Relaxed structures from a DFT study of Mo on Al's site in AlP (F-43m)

They can include metastable forms, forms that only their symmetry keeps from distorting, and reference structures, such as a clean host or a free molecule. Many lattices were held, and may come from another functional.

A supercell with the defect (31 Al, 1 Mo and 32 P atoms, charge +1, net moment 2 μB), relaxed in r2SCAN:
64
Lattice="0 10.945 0 -10.945 0 0 0 0 10.945" pbc="T T T"
Al -2.756 2.754 0.026
Al -5.473 5.47 0
Al 0 5.47 0
Al -8.189 8.187 0.026
Al -5.473 10.943 0
Mo 0 10.943 0
P -9.571 1.372 1.375
P -4.112 1.367 1.369
P -6.841 4.102 1.372
P -1.369 4.109 1.369
P -9.576 6.831 1.369
P -4.105 6.838 1.372
P -6.833 9.574 1.369
P -1.375 9.568 1.375
Al -5.473 2.737 2.74
Al -8.205 5.47 2.74
Al -2.74 5.471 2.74
Al -5.472 8.203 2.74
Al -2.756 0.024 2.756
Al -0.026 2.754 2.756
Al -10.919 8.187 2.756
Al -8.189 10.917 2.756
P -6.841 1.369 4.105
P -1.369 1.367 4.112
P -9.574 4.102 4.105
P -4.105 4.103 4.105
P -6.84 6.838 4.105
P -1.371 6.838 4.105
P -9.576 9.574 4.112
P -4.104 9.571 4.105
Al -8.205 2.737 5.472
Al -2.74 2.738 5.473
Al -5.473 5.47 5.473
Al 0 5.47 5.473
Al -8.205 8.203 5.473
Al -2.74 8.203 5.472
Al -5.473 10.943 5.473
Al 0 10.943 5.473
P -9.576 1.367 6.834
P -4.105 1.369 6.841
P -6.84 4.103 6.84
P -1.372 4.102 6.841
P -9.574 6.838 6.841
P -4.105 6.838 6.84
P -6.841 9.571 6.841
P -1.369 9.574 6.833
Al -8.189 0.024 8.189
Al -5.472 2.737 8.206
Al -10.919 2.754 8.189
Al -8.205 5.471 8.206
Al -2.74 5.47 8.206
Al -5.473 8.203 8.206
Al -0.026 8.187 8.189
Al -2.756 10.917 8.189
P -6.833 1.367 9.576
P -1.375 1.372 9.571
P -9.576 4.109 9.576
P -4.105 4.102 9.574
P -6.841 6.838 9.574
P -1.369 6.831 9.576
P -9.571 9.568 9.571
P -4.112 9.574 9.576
Al -8.189 2.754 10.92
Al -2.756 8.187 10.92

A supercell with the defect (107 Al, 1 Mo and 108 P atoms, charge +1, net moment 2 μB), relaxed in r2SCAN:
216
Lattice="0 16.4175 0 -16.4175 0 0 0 0 16.4175" pbc="T T T"
Al -10.933 0 0
Al -5.485 0 0
Al -8.209 2.739 0
Al -2.759 2.758 0.028
Al -5.475 5.475 0.003
Al 0 5.485 0
Al -13.679 8.209 0
Al -8.208 8.209 0.001
Al -2.739 8.209 0
Al -10.942 10.942 0.003
Al 0 10.933 0
Al -13.659 13.659 0.028
Al -8.209 13.679 0
P -15.043 1.375 1.377
P -9.574 1.369 1.369
P -4.116 1.369 1.37
P -12.313 4.105 1.371
P -6.842 4.106 1.368
P -1.369 4.115 1.369
P -15.049 6.843 1.369
P -9.577 6.84 1.368
P -4.106 6.842 1.368
P -12.312 9.575 1.368
P -6.84 9.578 1.368
P -1.369 9.574 1.369
P -15.049 12.302 1.37
P -9.575 12.312 1.368
P -4.104 12.314 1.372
P -12.302 15.048 1.369
P -6.843 15.048 1.369
P -1.371 15.046 1.371
Al -8.209 0 2.739
Al -10.94 2.736 2.736
Al -5.482 2.743 2.743
Al -13.681 5.478 2.736
Al -8.21 5.475 2.737
Al -2.743 5.481 2.743
Al -10.943 8.208 2.737
Al -5.474 8.21 2.738
Al 0 8.209 2.739
Al -13.675 10.936 2.743
Al -8.208 10.943 2.738
Al -2.736 10.94 2.736
Al -10.936 13.675 2.743
Al -5.477 13.681 2.736
Al -2.757 0.027 2.757
Al -0.028 2.758 2.759
Al -16.39 13.66 2.757
Al -13.659 16.389 2.759
P -12.313 1.372 4.105
P -6.842 1.368 4.106
P -1.37 1.369 4.115
P -15.046 4.105 4.105
P -9.577 4.104 4.105
P -4.105 4.105 4.106
P -12.313 6.84 4.105
P -6.841 6.841 4.105
P -1.368 6.842 4.106
P -15.05 9.575 4.106
P -9.576 9.576 4.105
P -4.105 9.577 4.105
P -12.312 12.312 4.105
P -6.84 12.313 4.105
P -1.372 12.314 4.104
P -15.049 15.048 4.115
P -9.575 15.049 4.106
P -4.104 15.046 4.104
Al -5.475 0.003 5.475
Al 0 0 5.485
Al -13.681 2.736 5.478
Al -8.209 2.738 5.474
Al -2.743 2.743 5.482
Al -10.944 5.473 5.473
Al -5.475 5.475 5.475
Al -0.003 5.475 5.475
Al -13.68 8.208 5.474
Al -8.209 8.209 5.474
Al -2.738 8.21 5.474
Al -16.415 10.943 5.475
Al -10.943 10.943 5.474
Al -5.473 10.944 5.473
Al -13.675 13.675 5.481
Al -8.208 13.68 5.474
Al -2.736 13.681 5.477
Al -10.942 16.414 5.475
P -15.049 1.369 6.843
P -9.577 1.369 6.84
P -4.106 1.368 6.842
P -12.313 4.104 6.84
P -6.841 4.105 6.841
P -1.368 4.106 6.842
P -15.049 6.84 6.84
P -9.577 6.84 6.841
P -4.105 6.841 6.841
P -12.313 9.576 6.841
P -6.841 9.577 6.841
P -1.368 9.578 6.84
P -15.05 12.312 6.842
P -9.576 12.313 6.841
P -4.105 12.313 6.84
P -12.312 15.049 6.842
P -6.84 15.049 6.84
P -1.369 15.049 6.843
Al -13.679 0 8.209
Al -8.208 -0.001 8.208
Al -2.739 0 8.209
Al -10.943 2.738 8.208
Al -5.474 2.738 8.209
Al 0 2.739 8.209
Al -13.68 5.474 8.208
Al -8.209 5.474 8.209
Al -2.737 5.475 8.21
Al -10.944 8.209 8.209
Al -5.474 8.209 8.209
Al -0.001 8.209 8.208
Al -13.68 10.943 8.209
Al -8.209 10.944 8.209
Al -2.738 10.943 8.208
Al -10.943 13.68 8.209
Al -5.474 13.68 8.208
Al 0 13.679 8.209
P -12.312 1.368 9.576
P -6.84 1.369 9.577
P -1.369 1.369 9.574
P -15.05 4.106 9.576
P -9.577 4.105 9.577
P -4.105 4.105 9.577
P -12.313 6.841 9.577
P -6.841 6.841 9.577
P -1.368 6.84 9.577
P -15.049 9.577 9.577
P -9.577 9.577 9.577
P -4.105 9.576 9.576
P -12.313 12.313 9.577
P -6.841 12.313 9.576
P -1.368 12.312 9.575
P -15.049 15.049 9.574
P -9.577 15.049 9.577
P -4.106 15.049 9.575
Al -10.942 0.003 10.942
Al 0 0 10.933
Al -13.675 2.743 10.936
Al -8.208 2.738 10.943
Al -2.736 2.737 10.94
Al -16.414 5.475 10.942
Al -10.943 5.475 10.943
Al -5.473 5.473 10.944
Al -13.68 8.209 10.943
Al -8.209 8.209 10.944
Al -2.737 8.208 10.943
Al -10.944 10.944 10.944
Al -5.475 10.943 10.943
Al -0.003 10.942 10.942
Al -13.681 13.682 10.94
Al -8.209 13.68 10.943
Al -2.743 13.675 10.936
Al -5.475 16.414 10.942
P -15.048 1.369 12.303
P -9.576 1.368 12.312
P -4.105 1.372 12.313
P -12.312 4.105 12.312
P -6.84 4.104 12.313
P -1.371 4.105 12.313
P -15.05 6.842 12.312
P -9.577 6.841 12.313
P -4.105 6.84 12.313
P -12.313 9.577 12.313
P -6.841 9.576 12.313
P -1.368 9.575 12.312
P -15.046 12.313 12.313
P -9.577 12.313 12.313
P -4.106 12.312 12.312
P -12.313 15.046 12.313
P -6.842 15.049 12.312
P -1.369 15.048 12.302
Al -13.659 0.027 13.659
Al -8.209 0 13.679
Al -10.936 2.743 13.675
Al -5.478 2.736 13.681
Al -16.391 2.758 13.659
Al -13.675 5.481 13.675
Al -8.208 5.474 13.68
Al -2.736 5.478 13.681
Al -10.943 8.209 13.68
Al -5.474 8.208 13.68
Al 0 8.209 13.679
Al -13.681 10.939 13.681
Al -8.209 10.943 13.68
Al -2.743 10.936 13.675
Al -10.94 13.682 13.681
Al -5.482 13.675 13.675
Al -0.028 13.659 13.659
Al -2.759 16.389 13.659
P -12.303 1.369 15.048
P -6.843 1.369 15.049
P -1.376 1.375 15.043
P -15.048 4.115 15.048
P -9.576 4.106 15.05
P -4.105 4.105 15.046
P -12.312 6.842 15.05
P -6.84 6.84 15.049
P -1.369 6.843 15.049
P -15.049 9.574 15.049
P -9.577 9.577 15.049
P -4.106 9.575 15.05
P -12.313 12.313 15.046
P -6.842 12.312 15.05
P -1.37 12.302 15.049
P -15.043 15.041 15.043
P -9.574 15.049 15.049
P -4.116 15.048 15.049
Mo -16.414 0.003 16.414
Al -13.659 2.758 16.391
Al -10.942 5.475 16.414
Al -5.475 10.943 16.415
Al -2.757 13.66 16.39

A supercell with the defect (31 Al, 1 Mo and 32 P atoms, charge +1, net moment 2 μB), relaxed in HSE06 with r2SCAN's correction to the forces for the k-mesh:
64
Lattice="0 10.9393 0 -10.9393 0 0 0 0 10.9393" pbc="T T T"
Al -5.469 0.001 0
Mo 0.001 0.001 -0.001
Al -2.754 2.755 0.026
Al -5.469 5.47 -0.001
Al 0 5.47 0
Al -8.184 8.185 0.026
P -9.567 1.372 1.373
P -4.11 1.368 1.369
P -6.838 4.102 1.371
P -1.369 4.109 1.369
P -9.572 6.829 1.369
P -4.103 6.837 1.371
P -6.83 9.571 1.369
P -1.373 9.566 1.373
Al -5.47 2.739 2.738
Al -8.201 5.469 2.738
Al -2.738 5.471 2.738
Al -5.468 8.201 2.738
Al -2.754 0.027 2.754
Al -0.026 2.755 2.754
Al -10.913 8.185 2.754
Al -8.184 10.913 2.754
P -6.838 1.37 4.102
P -1.369 1.368 4.11
P -9.569 4.101 4.102
P -4.104 4.102 4.104
P -6.837 6.836 4.104
P -1.371 6.837 4.103
P -9.572 9.571 4.11
P -4.103 9.568 4.103
Al -5.469 0.001 5.469
Al 0 0.001 5.469
Al -8.2 2.739 5.468
Al -2.738 2.739 5.47
Al -5.469 5.47 5.469
Al 0.001 5.47 5.469
Al -8.201 8.201 5.47
Al -2.738 8.201 5.468
P -9.572 1.368 6.83
P -4.102 1.37 6.838
P -6.837 4.103 6.837
P -1.371 4.102 6.838
P -9.57 6.837 6.838
P -4.104 6.836 6.837
P -6.838 9.569 6.838
P -1.369 9.571 6.83
Al -8.184 0.027 8.184
Al -5.468 2.739 8.2
Al -10.912 2.755 8.184
Al -8.2 5.471 8.2
Al -2.738 5.469 8.201
Al -5.47 8.201 8.201
Al -0.026 8.185 8.184
Al -2.754 10.913 8.184
P -6.83 1.368 9.572
P -1.373 1.372 9.567
P -9.572 4.11 9.572
P -4.102 4.101 9.569
P -6.838 6.837 9.57
P -1.369 6.829 9.572
P -9.567 9.567 9.567
P -4.11 9.571 9.572
Al -8.184 2.755 10.912
Al -2.754 8.186 10.913

A supercell with the defect (31 Al, 1 Mo and 32 P atoms, charge +1, net moment 2 μB), relaxed in PBEsol with r2SCAN's correction to the forces for the k-mesh:
64
Lattice="0 10.9427 0 -10.9427 0 0 0 0 10.9427" pbc="T T T"
Al -5.471 0.001 -0.001
Mo -0.001 -0.001 0.001
Al -2.75 2.752 0.024
Al -5.471 5.471 0
Al 0.001 5.472 -0.001
Al -8.19 8.192 0.025
P -9.584 1.359 1.359
P -4.111 1.368 1.368
P -6.841 4.101 1.372
P -1.368 4.111 1.368
P -9.575 6.832 1.368
P -4.103 6.84 1.372
P -6.832 9.575 1.368
P -1.36 9.582 1.36
Al -5.471 2.739 2.739
Al -8.204 5.472 2.739
Al -2.738 5.471 2.738
Al -5.471 8.204 2.738
Al -2.752 0.028 2.752
Al -0.025 2.752 2.75
Al -10.915 8.191 2.752
Al -8.19 10.918 2.75
P -6.841 1.37 4.103
P -1.368 1.368 4.111
P -9.573 4.102 4.103
P -4.105 4.104 4.105
P -6.839 6.838 4.105
P -1.372 6.84 4.103
P -9.575 9.575 4.111
P -4.102 9.571 4.102
Al -5.471 0 5.471
Al 0.001 0.001 5.471
Al -8.203 2.739 5.47
Al -2.739 2.739 5.471
Al -5.471 5.472 5.471
Al 0 5.471 5.471
Al -8.204 8.204 5.471
Al -2.738 8.204 5.471
P -9.575 1.368 6.832
P -4.103 1.37 6.841
P -6.839 4.104 6.839
P -1.372 4.101 6.841
P -9.573 6.84 6.841
P -4.105 6.838 6.839
P -6.841 9.57 6.841
P -1.368 9.575 6.832
Al -8.19 0.026 8.19
Al -5.47 2.739 8.203
Al -10.917 2.753 8.19
Al -8.203 5.472 8.203
Al -2.739 5.472 8.204
Al -5.471 8.204 8.204
Al -0.025 8.193 8.19
Al -2.75 10.918 8.19
P -6.832 1.368 9.575
P -1.359 1.359 9.584
P -9.575 4.111 9.575
P -4.103 4.102 9.573
P -6.841 6.84 9.573
P -1.368 6.832 9.575
P -9.584 9.584 9.584
P -4.111 9.575 9.575
Al -8.19 2.753 10.917
Al -2.752 8.191 10.915
